Relaxed structures: In5Al3N8

In In5Al3N8, one N atom in 16 (site 1 of 6) was replaced by C, O or S. All runs used one cell of 32 atoms, in which the atoms and the lattice relaxed.

In5Al3N8 (Pm), relaxed in r2SCAN:
{"group": "Pm", "cell": {"a": 5.403, "b": 6.735, "c": 5.898, "beta": 90.19}, "sites": [["Al", "1b", 0.997, 0.5, 0.6727], ["Al", "2c", 0.5002, 0.2569, 0.8328], ["In", "1a", 0.497, 0, 0.3349], ["In", "1a", 0.9971, 0, 0.6747], ["In", "1b", 0.4987, 0.5, 0.3492], ["In", "2c", 0.9992, 0.2588, 0.1538], ["N", "1a", 0.4036, 0, 0.698], ["N", "1a", 0.8935, 0, 0.3282], ["N", "1b", 0.3568, 0.5, 0.6974], ["N", "1b", 0.8982, 0.5, 0.3683], ["N", "2c", 0.3973, 0.2537, 0.1376], ["N", "2c", 0.8523, 0.2743, 0.8142]]}

In5Al3N8 (Pm), relaxed in r2SCAN+D3(BJ):
{"group": "Pm", "cell": {"a": 5.384, "b": 6.714, "c": 5.882, "beta": 90.2}, "sites": [["Al", "1b", 0.9972, 0.5, 0.6726], ["Al", "2c", 0.5001, 0.2569, 0.8327], ["In", "1a", 0.4966, 0, 0.3353], ["In", "1a", 0.9971, 0, 0.6749], ["In", "1b", 0.4986, 0.5, 0.3496], ["In", "2c", 0.999, 0.2589, 0.1535], ["N", "1a", 0.4037, 0, 0.6982], ["N", "1a", 0.8937, 0, 0.3282], ["N", "1b", 0.3568, 0.5, 0.6976], ["N", "1b", 0.8984, 0.5, 0.3683], ["N", "2c", 0.3976, 0.2538, 0.1375], ["N", "2c", 0.8523, 0.2744, 0.8139]]}

C substituting for N (site 1 of 6) in In5Al3N8 (Pm), 1 in 16, relaxed in r2SCAN:
32
Lattice="-5.4186 0 -5.9224 5.4342 0 -5.937 5.4264 -6.7091 -0.0073" pbc="T T T"
N 2.134 -1.707 -11.052
N -0.599 0 -9.9
In 2.722 -3.336 -9.787
Al 0.001 -3.372 -7.872
Al 5.428 -3.337 -7.879
In -0.021 0 -7.858
N 1.947 -3.354 -7.733
N -3.196 0 -7.692
N 2.167 0 -7.713
N 4.631 -4.849 -7.051
N -0.796 -1.86 -7.044
N 4.633 -1.84 -7.02
Al 2.726 -4.983 -6.918
Al 8.155 -4.992 -6.937
Al -2.7 -1.726 -6.91
Al 2.728 -1.717 -6.93
N 2.126 -5.002 -5.123
In 5.46 -4.973 -5.064
N 7.616 -4.989 -5.129
In 0.034 -1.736 -5.056
N 2.19 -1.72 -5.122
In -0.017 -4.978 -5.016
In 5.409 -1.731 -5.023
C -0.556 0 -3.97
In 2.714 -3.373 -3.858
In -2.706 0 -3.939
In 2.666 0 -3.931
N 4.876 -3.373 -3.751
N -0.55 -3.336 -3.744
In 0.012 0 -1.923
N 1.939 -3.355 -1.803
N 4.625 -4.869 -1.091

C substituting for N (site 1 of 6) in In5Al3N8 (Pm), 1 in 16, relaxed in PBEsol:
32
Lattice="-5.422 0 -5.9062 5.4382 0 -5.9213 5.4301 -6.699 -0.0075" pbc="T T T"
N 2.131 -1.704 -11.017
N -0.604 0 -9.873
In 2.728 -3.331 -9.762
Al 0.007 -3.367 -7.851
Al 5.437 -3.332 -7.858
In -0.015 0 -7.837
N 1.952 -3.349 -7.715
N -3.203 0 -7.673
N 2.165 0 -7.697
N 4.637 -4.846 -7.031
N -0.793 -1.853 -7.023
N 4.639 -1.832 -7.001
Al 2.729 -4.976 -6.901
Al 8.16 -4.986 -6.922
Al -2.701 -1.723 -6.893
Al 2.73 -1.713 -6.914
N 2.123 -4.995 -5.104
N 7.615 -4.982 -5.111
N 2.185 -1.717 -5.103
In -0.014 -4.971 -5.001
In 5.464 -4.968 -5.046
In 0.034 -1.731 -5.039
In 5.416 -1.728 -5.009
C -0.563 0 -3.96
In -2.704 0 -3.928
In 2.671 0 -3.919
In 2.72 -3.368 -3.848
N 4.874 -3.367 -3.745
N -0.556 -3.332 -3.738
In 0.017 0 -1.923
N 1.944 -3.35 -1.801
N 4.631 -4.867 -1.088

C substituting for N (site 1 of 6) in In5Al3N8 (Pm), 1 in 16, relaxed in r2SCAN+D3(BJ):
32
Lattice="-5.3987 0 -5.9063 5.4154 0 -5.9219 5.407 -6.687 -0.0078" pbc="T T T"
N 2.128 -1.701 -11.023
N -0.597 0 -9.873
In 2.713 -3.324 -9.759
Al 0.003 -3.361 -7.852
Al 5.41 -3.326 -7.86
In -0.021 0 -7.837
N 1.941 -3.343 -7.712
N -3.183 0 -7.671
N 2.16 0 -7.692
N 4.615 -4.832 -7.034
N -0.792 -1.855 -7.027
N 4.617 -1.833 -7.004
Al 2.717 -4.966 -6.9
Al 8.126 -4.976 -6.92
Al -2.691 -1.721 -6.892
Al 2.719 -1.711 -6.912
N 2.12 -4.986 -5.109
In 5.441 -4.956 -5.054
N 7.591 -4.972 -5.117
N 2.184 -1.715 -5.109
In -0.018 -4.961 -5.003
In 0.034 -1.731 -5.046
In 5.389 -1.726 -5.011
C -0.551 0 -3.96
In -2.697 0 -3.926
In 2.653 0 -3.918
In 2.704 -3.363 -3.845
N 4.861 -3.363 -3.742
N -0.546 -3.324 -3.734
In 0.013 0 -1.917
N 1.933 -3.344 -1.798
N 4.609 -4.853 -1.09

O substituting for N (site 1 of 6) in In5Al3N8 (Pm), 1 in 16, relaxed in r2SCAN:
32
Lattice="-5.4115 0 -5.9029 5.4315 0 -5.9215 5.4215 -6.7383 -0.0093" pbc="T T T"
N -0.535 0 -9.883
In 2.722 -3.375 -9.758
Al -0.001 -3.374 -7.851
Al 5.42 -3.365 -7.86
In 0.003 0 -7.83
N 1.939 -3.366 -7.696
N -3.234 0 -7.697
N 2.215 0 -7.704
N 4.621 -4.888 -7.028
N -0.8 -1.85 -7.018
N 4.627 -1.849 -7.024
Al 2.718 -5.003 -6.909
Al 8.144 -5.006 -6.916
Al -2.703 -1.735 -6.9
Al 2.722 -1.732 -6.906
N 2.181 -5.029 -5.101
N 7.58 -5.04 -5.11
N -3.241 -1.71 -5.092
N 2.159 -1.698 -5.101
In 0.011 -4.984 -5
In 5.439 -4.97 -5.044
In 0.018 -1.769 -5.035
In 5.433 -1.754 -5.01
O -0.588 0 -3.966
In -2.786 0 -3.919
In 2.731 0 -3.931
In 2.712 -3.363 -3.845
N 4.878 -3.394 -3.744
N -0.544 -3.345 -3.734
In -0.006 0 -1.872
N 1.929 -3.372 -1.784
N 4.617 -4.889 -1.112

O substituting for N (site 1 of 6) in In5Al3N8 (Pm), 1 in 16, relaxed in PBEsol:
32
Lattice="-5.4145 0 -5.8875 5.4355 0 -5.907 5.425 -6.7315 -0.0098" pbc="T T T"
N -0.542 0 -9.858
In 2.727 -3.372 -9.734
Al 0.004 -3.37 -7.831
Al 5.429 -3.362 -7.84
In 0.008 0 -7.811
N 1.944 -3.363 -7.679
N -3.238 0 -7.679
N 2.213 0 -7.686
N 4.627 -4.889 -7.01
N -0.798 -1.843 -7
N 4.633 -1.843 -7.006
Al 2.72 -5 -6.895
Al 8.149 -5.002 -6.901
Al -2.705 -1.732 -6.885
Al 2.724 -1.73 -6.891
N 2.177 -5.024 -5.084
N 7.582 -5.036 -5.093
N -3.248 -1.708 -5.074
N 2.157 -1.696 -5.083
In 0.013 -4.981 -4.986
In 5.446 -4.963 -5.031
In 0.021 -1.768 -5.021
In 5.438 -1.75 -4.996
O -0.59 0 -3.956
In -2.785 0 -3.909
In 2.732 0 -3.92
In 2.716 -3.36 -3.837
N 4.875 -3.389 -3.739
N -0.55 -3.343 -3.73
In -0.001 0 -1.866
N 1.934 -3.368 -1.782
N 4.622 -4.888 -1.109

O substituting for N (site 1 of 6) in In5Al3N8 (Pm), 1 in 16, relaxed in r2SCAN+D3(BJ):
32
Lattice="-5.3913 0 -5.8863 5.413 0 -5.9065 5.4022 -6.717 -0.0101" pbc="T T T"
N -0.528 0 -9.857
In 2.713 -3.365 -9.729
Al 0.001 -3.363 -7.83
Al 5.403 -3.354 -7.84
In 0.004 0 -7.808
N 1.933 -3.355 -7.674
N -3.22 0 -7.675
N 2.209 0 -7.682
N 4.605 -4.872 -7.012
N -0.797 -1.845 -7.002
N 4.611 -1.844 -7.008
Al 2.709 -4.987 -6.892
Al 8.115 -4.99 -6.898
Al -2.693 -1.73 -6.882
Al 2.713 -1.727 -6.888
N 2.175 -5.012 -5.088
N 7.555 -5.025 -5.097
N -3.227 -1.705 -5.078
N 2.153 -1.692 -5.087
In 0.011 -4.967 -4.989
In 5.419 -4.955 -5.033
In 0.017 -1.762 -5.023
In 5.413 -1.75 -4.999
O -0.586 0 -3.954
In -2.778 0 -3.906
In 2.722 0 -3.919
In 2.702 -3.352 -3.833
N 4.862 -3.384 -3.734
N -0.54 -3.333 -3.724
In -0.007 0 -1.868
N 1.922 -3.362 -1.778
N 4.6 -4.873 -1.111

O substituting for N (site 1 of 6) in In5Al3N8 (Pm), 1 in 16, relaxed in HSE06:
32
Lattice="-5.4049 0 -5.8839 5.4206 0 -5.8985 5.4127 -6.7314 -0.0073" pbc="T T T"
N -0.542 0 -9.847
In 2.719 -3.365 -9.724
Al -0.007 -3.373 -7.826
Al 5.406 -3.358 -7.833
In -0.004 0 -7.799
N 1.935 -3.361 -7.674
N -3.237 0 -7.676
N 2.198 0 -7.678
N 4.611 -4.884 -7.001
N -0.801 -1.848 -6.994
N 4.622 -1.838 -6.993
Al 2.708 -4.998 -6.881
Al 8.129 -5.002 -6.886
Al -2.704 -1.734 -6.874
Al 2.716 -1.729 -6.878
N 2.165 -5.026 -5.075
N 7.572 -5.031 -5.078
N -3.247 -1.705 -5.067
N 2.159 -1.701 -5.071
In 0.006 -4.981 -4.977
In 5.438 -4.968 -5.028
In 0.025 -1.763 -5.021
In 5.419 -1.751 -4.984
O -0.587 0 -3.957
In -2.778 0 -3.908
In 2.726 0 -3.919
In 2.711 -3.366 -3.832
N 4.868 -3.394 -3.739
N -0.545 -3.338 -3.731
In -0.008 0 -1.872
N 1.927 -3.37 -1.783
N 4.615 -4.893 -1.101

S substituting for N (site 1 of 6) in In5Al3N8 (Pm), 1 in 16, relaxed in r2SCAN:
32
Lattice="-5.4585 0 -5.9578 5.4798 0 -5.9777 5.4691 -6.8232 -0.0099" pbc="T T T"
N 2.135 -1.752 -11.132
N -0.547 0 -9.943
In 2.767 -3.376 -9.848
Al 0.006 -3.432 -7.952
Al 5.475 -3.391 -7.962
In -0.057 0 -7.857
N 1.959 -3.403 -7.773
N -3.193 0 -7.733
N 2.176 0 -7.745
N 4.657 -4.909 -7.122
N -0.812 -1.914 -7.112
N 4.67 -1.886 -7.086
Al 8.231 -5.075 -6.995
Al 2.749 -5.046 -6.957
Al 2.762 -1.748 -6.985
Al -2.72 -1.778 -6.947
N 2.124 -5.071 -5.164
N 7.732 -5.078 -5.163
In 5.613 -4.819 -5.216
In 0.144 -2.004 -5.206
N 2.263 -1.746 -5.153
In -0.057 -5.061 -5.027
In 5.413 -1.762 -5.037
In -3.069 0 -3.957
S -0.571 0 -4.028
In 2.729 0 -3.962
In 2.756 -3.447 -3.88
N -0.548 -3.408 -3.775
N 4.922 -3.415 -3.784
N 1.948 -3.42 -1.806
In 0.092 0 -1.66
N 4.66 -4.937 -1.118

S substituting for N (site 1 of 6) in In5Al3N8 (Pm), 1 in 16, relaxed in PBEsol:
32
Lattice="-5.46 0 -5.9413 5.4826 0 -5.9622 5.4713 -6.8123 -0.0105" pbc="T T T"
N 2.133 -1.749 -11.098
N -0.559 0 -9.916
In 2.771 -3.371 -9.823
Al 0.013 -3.428 -7.931
Al 5.484 -3.384 -7.941
N 1.964 -3.398 -7.756
In -0.049 0 -7.838
N -3.197 0 -7.714
N 2.174 0 -7.724
N 4.662 -4.907 -7.106
N -0.809 -1.906 -7.096
N 4.676 -1.879 -7.065
Al 8.234 -5.068 -6.979
Al 2.763 -1.744 -6.969
Al 2.75 -5.039 -6.942
Al -2.721 -1.773 -6.932
In 5.616 -4.814 -5.204
In 0.145 -1.998 -5.193
N 2.122 -5.064 -5.146
N 7.731 -5.069 -5.144
N 2.259 -1.743 -5.133
In -0.053 -5.054 -5.01
In 5.418 -1.758 -5.021
S -0.575 0 -4.015
In 2.725 0 -3.951
In 2.76 -3.441 -3.871
In -3.062 0 -3.944
N -0.553 -3.4 -3.769
N 4.918 -3.412 -3.78
N 1.953 -3.414 -1.804
In 0.097 0 -1.656
N 4.664 -4.934 -1.113

S substituting for N (site 1 of 6) in In5Al3N8 (Pm), 1 in 16, relaxed in r2SCAN+D3(BJ):
32
Lattice="-5.4369 0 -5.9395 5.4606 0 -5.9615 5.4487 -6.8009 -0.011" pbc="T T T"
N 2.129 -1.747 -11.1
N -0.539 0 -9.912
In 2.758 -3.364 -9.817
Al 0.009 -3.421 -7.93
Al 5.457 -3.38 -7.941
N 1.953 -3.392 -7.75
In -0.056 0 -7.831
N -3.178 0 -7.71
N 2.17 0 -7.721
N 4.641 -4.893 -7.104
N -0.808 -1.908 -7.093
N 4.654 -1.88 -7.07
Al 8.201 -5.059 -6.978
Al 2.752 -1.741 -6.967
Al 2.739 -5.029 -6.938
Al -2.709 -1.772 -6.927
In 5.595 -4.803 -5.204
In 0.146 -1.997 -5.193
N 2.117 -5.054 -5.15
N 7.708 -5.061 -5.148
N 2.26 -1.739 -5.137
In -0.059 -5.044 -5.015
In 5.39 -1.757 -5.026
S -0.569 0 -4.017
In 2.746 -3.437 -3.867
In -3.061 0 -3.943
In 2.72 0 -3.948
N -0.544 -3.396 -3.764
N 4.905 -3.405 -3.775
N 1.941 -3.409 -1.8
In 0.092 0 -1.655
N 4.642 -4.92 -1.12

S substituting for N (site 1 of 6) in In5Al3N8 (Pm), 1 in 16, relaxed in HSE06:
32
Lattice="-5.4526 0 -5.9381 5.4697 0 -5.9541 5.4611 -6.8164 -0.008" pbc="T T T"
N 2.137 -1.755 -11.077
N -0.554 0 -9.917
In 2.764 -3.381 -9.813
Al 0 -3.428 -7.926
Al 5.461 -3.389 -7.934
N 1.954 -3.403 -7.751
In -0.064 0 -7.839
N -3.198 0 -7.709
N 2.158 0 -7.724
N 4.655 -4.913 -7.09
N -0.806 -1.903 -7.082
N 4.659 -1.884 -7.058
Al 8.212 -5.069 -6.966
Al 2.751 -1.747 -6.958
Al 2.744 -5.042 -6.928
Al -2.717 -1.774 -6.92
In 5.598 -4.819 -5.191
In 0.137 -1.998 -5.183
N 2.128 -5.062 -5.131
N 7.706 -5.074 -5.135
N 2.245 -1.742 -5.127
In -0.047 -5.061 -5.013
In 5.415 -1.756 -5.021
S -0.571 0 -4.004
In 2.726 0 -3.951
In 2.756 -3.435 -3.867
In -3.058 0 -3.949
N -0.549 -3.411 -3.772
N 4.913 -3.405 -3.78
N 1.946 -3.413 -1.805
In 0.093 0 -1.641
N 4.65 -4.933 -1.112
